Crystal record: LiCu2SbI6 (P4/m)

LiCu2SbI6 was derived from LiAg2SbI6 (P4/m; itself made from CsSnI3 by substitution) by replacing Ag by Cu.

VASP relaxed the cell in PBE, with PBE PAW potentials (Li_sv, Cu, Sb, I), a 520 eV cutoff, Gaussian smearing of 0.02 eV. That geometry also served for the hybrid HSE06 (VASP). A copy was also relaxed with the machine-learned potential SevenNet-l3i5+D3(BJ).

Computing times, on virtual CPUs of a shared server
Method | k-points | One run
PBE (VASP) | 3×3×5 | not given
MS2 (GPAW) | 3×3×5 | 5.5 min on 2 CPUs
HSE06 (VASP) | 2×2×3 | not given
SevenNet-l3i5+D3(BJ) | n/a | under 1 s on 1 CPU
One run is the wall time to compute the 10-atom cell from scratch, at fixed geometry with those k-points, plus any analysis of its bands, orbitals and charges, which differs between methods.

A machine-learned potential finds that this structure, once disturbed, distorts and gains at least 409 meV per atom. Spin-orbit coupling is left out of the properties listed below, though the crystal holds I. The formation energy's elemental references include the I2 molecule.

The crystal is tetragonal (P4/m). Its primitive cell in POSCAR format:
LiCu2SbI6
1.0
8.3657 0 0
0 8.3657 0
0 0 5.4599
Li Cu Sb I
1 2 1 6
Direct
0 0 0.5
0 0.5 0
0.5 0 0
0.5 0.5 0.5
0.8367 0.6424 0.5
0.6424 0.1633 0.5
0.5 0.5 0
0 0 0
0.1633 0.3576 0.5
0.3576 0.8367 0.5

Band gap (eV): PBE gives 0.28, HSE06 gives 0.43
Formation energy (eV/atom): PBE gives −0.096, SevenNet-l3i5+D3(BJ) gives −0.167
Volume per atom (Å³): PBE gives 38.21, SevenNet-l3i5+D3(BJ) gives 34.85
Highest TO phonon at Γ (cm⁻¹): PBE gives 319, SevenNet-l3i5+D3(BJ) gives 292

The PBE gap is so narrow that the bands may be crossed or inverted. Local-orbital PBE+D3(BJ) in the program CP2K disagrees on the band gap, giving 0.02 eV.

At 0 K, PBE finds it unstable, with imaginary vibration at the zone centre (down to 102i cm⁻¹).